Relaxed structures: MgGa11Al2N4P10

A second Mg atom was put on Ga sites at different distances from the first, in Mg-doped Ga6AlN2P5. All runs used one cell of 28 atoms, in which the atoms and the lattice relaxed.

MgGa11Al2N4P10 (P1), relaxed in r2SCAN:
28
Lattice="-6.0668 1.8096 -0.0125 0.0022 7.2458 0.0037 1.0808 3.6178 -11.134" pbc="T T T"
P -1.003 10.869 -11.065
P -1.018 7.238 -11.019
Ga -1.534 5.412 -9.674
Ga -1.525 9.072 -9.694
P -3.81 5.382 -9.458
P -3.793 9.086 -9.434
Ga -4.364 10.861 -7.995
Mg -4.283 7.225 -7.891
P -0.603 5.442 -7.556
P -0.558 9.049 -7.571
Ga -1.132 3.632 -6.239
Ga -1.122 7.235 -6.196
P -3.392 3.61 -5.822
P -3.343 7.26 -5.649
Al -3.782 5.418 -4.342
Al -3.778 9.074 -4.312
P -0.097 3.611 -4.14
P -0.076 7.258 -4.103
Ga -0.828 5.425 -2.883
Ga -0.831 1.819 -2.849
N -2.885 1.842 -2.659
N -2.889 5.402 -2.679
Ga -3.513 3.627 -1.772
Ga -3.52 7.237 -1.807
N -5.486 3.629 -1.363
N -5.491 7.232 -1.404
Ga -5.866 5.447 -0.425
Ga -5.861 9.034 -0.446

MgGa11Al2N4P10 (P1), relaxed in PBEsol:
28
Lattice="-6.047 1.8013 -0.0121 0.0021 7.2123 0.0048 1.0775 3.5993 -11.1395" pbc="T T T"
P -1 10.817 -11.075
P -1.016 7.202 -11.023
Ga -1.525 5.382 -9.675
Ga -1.517 9.03 -9.697
P -3.801 5.355 -9.474
P -3.786 9.038 -9.447
Ga -4.352 10.808 -8.004
Mg -4.249 7.185 -7.89
P -0.592 5.417 -7.561
P -0.562 9.006 -7.573
Ga -1.128 3.616 -6.241
Ga -1.115 7.199 -6.194
P -3.389 3.593 -5.834
P -3.335 7.229 -5.643
Al -3.768 5.387 -4.336
Al -3.762 9.041 -4.302
P -0.097 3.591 -4.144
P -0.074 7.227 -4.104
Ga -0.832 5.399 -2.88
Ga -0.836 1.811 -2.84
N -2.875 5.376 -2.668
N -2.871 1.836 -2.645
Ga -3.503 3.612 -1.768
Ga -3.511 7.203 -1.812
N -5.47 3.612 -1.366
N -5.475 7.197 -1.41
Ga -5.842 8.991 -0.458
Ga -5.848 5.422 -0.433

MgGa5AlN2P5 (P1), close pair, relaxed in r2SCAN:
28
Lattice="-6.0723 1.7633 0.0344 0.0173 7.1099 0.0147 1.1718 3.5359 -11.4198" pbc="T T T"
P -0.917 7.089 -11.296
Ga -1.433 5.257 -9.968
Ga -1.426 8.903 -9.948
P -3.701 5.28 -9.703
P -3.689 8.902 -9.63
Ga -4.273 10.668 -8.165
Mg -4.176 7.062 -8.027
P -0.521 5.26 -7.871
P -0.464 8.886 -7.851
Ga -1.087 3.541 -6.408
Mg -1.059 7.055 -6.285
P -3.352 3.524 -5.949
P -3.421 7.125 -5.716
Al -3.755 5.299 -4.401
P -0.068 3.52 -4.259
Al -3.755 8.902 -4.327
P -0.019 7.151 -4.08
Ga -0.796 5.313 -2.901
Ga -0.828 1.796 -2.828
N -2.872 1.814 -2.682
N -2.87 5.281 -2.727
Ga -3.506 3.559 -1.772
Ga -3.506 7.08 -1.834
N -5.468 7.059 -1.369
N -5.473 3.579 -1.311
Ga -5.841 8.851 -0.403
Ga -5.852 5.337 -0.342
P -2.068 7.094 0.026

MgGa5AlN2P5 (P1), close pair, relaxed in PBEsol:
28
Lattice="-6.0528 1.7497 0.0397 0.0178 7.0569 0.022 1.1748 3.498 -11.4495" pbc="T T T"
P -0.91 7.025 -11.32
Ga -1.422 5.198 -9.989
Ga -1.416 8.828 -9.962
P -3.689 5.229 -9.738
P -3.679 8.818 -9.651
Ga -4.261 10.577 -8.183
Mg -4.124 6.987 -8.037
P -0.492 5.21 -7.901
P -0.468 8.794 -7.862
Ga -1.076 3.506 -6.428
Mg -1.051 6.969 -6.282
P -3.344 3.498 -5.975
P -3.419 7.08 -5.717
Al -3.737 5.25 -4.4
P -0.064 3.49 -4.274
Al -3.734 8.851 -4.315
P -0.012 7.109 -4.08
Ga -0.794 5.272 -2.899
Ga -0.83 1.789 -2.817
N -2.857 1.804 -2.672
N -2.853 5.241 -2.721
Ga -3.497 3.535 -1.766
Ga -3.497 7.027 -1.838
N -5.451 7.004 -1.368
N -5.456 3.555 -1.308
Ga -5.824 8.783 -0.402
Ga -5.836 5.299 -0.334
P -2.064 7.038 0.024

MgGa5AlN2P5 (P1), middle pair, relaxed in r2SCAN:
28
Lattice="-6.0533 1.797 0.0126 0.0148 7.2373 0.0154 1.1264 3.5979 -11.2639" pbc="T T T"
P -0.959 10.831 -11.151
P -1.019 7.221 -11.116
Ga -1.529 5.399 -9.796
Ga -1.528 9.034 -9.769
P -3.813 5.341 -9.528
P -3.785 9.106 -9.436
Mg -4.234 7.208 -7.953
Ga -4.292 10.829 -7.988
P -0.609 5.41 -7.655
P -0.524 9.041 -7.645
Ga -1.089 3.611 -6.283
Ga -1.092 7.219 -6.295
P -3.346 3.616 -5.821
P -3.315 7.227 -5.69
Al -3.721 5.412 -4.325
Al -3.704 9.045 -4.329
P -0.056 3.606 -4.177
P -0.032 7.227 -4.231
Ga -0.784 1.765 -2.867
Ga -0.801 5.446 -2.868
N -2.818 1.813 -2.696
N -2.848 5.403 -2.665
Ga -3.499 3.558 -1.755
Ga -3.492 7.262 -1.797
N -5.457 3.482 -1.415
N -5.443 7.323 -1.442
Mg -5.771 5.412 -0.513
Ga -5.826 9.002 -0.451

MgGa5AlN2P5 (P1), middle pair, relaxed in PBEsol:
28
Lattice="-6.032 1.7885 0.0124 0.0155 7.2055 0.0181 1.1211 3.578 -11.2696" pbc="T T T"
P -0.957 10.779 -11.157
P -1.011 7.187 -11.118
Ga -1.524 5.37 -9.797
Ga -1.531 8.993 -9.769
P -3.808 5.308 -9.543
P -3.79 9.067 -9.449
Mg -4.195 7.168 -7.956
Ga -4.281 10.781 -7.987
P -0.596 5.384 -7.664
P -0.531 9.002 -7.649
Ga -1.086 3.596 -6.284
Ga -1.087 7.183 -6.297
P -3.343 3.602 -5.828
P -3.309 7.195 -5.685
Al -3.707 5.383 -4.316
Al -3.686 9.01 -4.319
P -0.057 3.588 -4.18
P -0.031 7.193 -4.235
Ga -0.783 1.754 -2.866
Ga -0.804 5.421 -2.865
N -2.801 1.805 -2.684
N -2.836 5.376 -2.65
Ga -3.483 3.542 -1.752
Ga -3.479 7.228 -1.799
N -5.437 3.463 -1.419
N -5.424 7.288 -1.448
Mg -5.745 5.386 -0.525
Ga -5.806 8.959 -0.456

MgGa5AlN2P5 (P1), far pair, relaxed in r2SCAN:
28
Lattice="-6.083 1.7908 0.0119 0.009 7.1939 0.0017 1.1334 3.5962 -11.2697" pbc="T T T"
P -0.988 10.777 -11.152
P -0.964 7.21 -11.093
Ga -1.473 5.395 -9.779
Ga -1.46 8.995 -9.753
P -3.773 5.327 -9.564
P -3.738 9.046 -9.541
Ga -4.302 10.783 -8.051
Mg -4.28 7.184 -8.032
P -0.596 5.384 -7.626
P -0.495 8.998 -7.629
Ga -1.073 3.597 -6.258
Ga -1.063 7.188 -6.262
P -3.344 3.584 -5.854
P -3.318 7.195 -5.807
Al -3.723 5.426 -4.382
Al -3.708 8.951 -4.373
P -0.047 3.578 -4.168
P 0.003 7.212 -4.193
Ga -0.834 5.42 -2.881
Ga -0.877 1.772 -2.818
N -2.838 5.477 -2.743
N -2.854 8.902 -2.725
Mg -3.578 3.597 -1.858
Ga -3.499 7.182 -1.845
N -5.514 7.186 -1.397
N -5.644 3.589 -1.336
Ga -5.918 5.386 -0.394
Ga -5.911 8.98 -0.424

MgGa5AlN2P5 (P1), far pair, relaxed in PBEsol:
28
Lattice="-6.0679 1.7816 0.0114 0.0092 7.1578 0.0025 1.1293 3.5769 -11.2773" pbc="T T T"
P -0.989 10.72 -11.165
P -0.966 7.175 -11.104
Ga -1.463 5.366 -9.781
Ga -1.453 8.951 -9.751
P -3.763 5.293 -9.585
P -3.732 9.002 -9.559
Ga -4.29 10.727 -8.06
Mg -4.26 7.142 -8.047
P -0.59 5.357 -7.631
P -0.495 8.954 -7.631
Ga -1.07 3.58 -6.254
Ga -1.058 7.151 -6.259
P -3.342 3.566 -5.864
P -3.316 7.159 -5.816
Al -3.712 5.397 -4.38
Al -3.695 8.907 -4.37
P -0.046 3.556 -4.167
P 0.005 7.179 -4.193
Ga -0.836 5.393 -2.88
Ga -0.881 1.763 -2.813
N -2.829 5.447 -2.735
N -2.848 8.859 -2.714
Mg -3.575 3.579 -1.86
Ga -3.497 7.145 -1.846
N -5.502 7.148 -1.402
N -5.632 3.572 -1.338
Ga -5.903 5.361 -0.401
Ga -5.898 8.932 -0.431
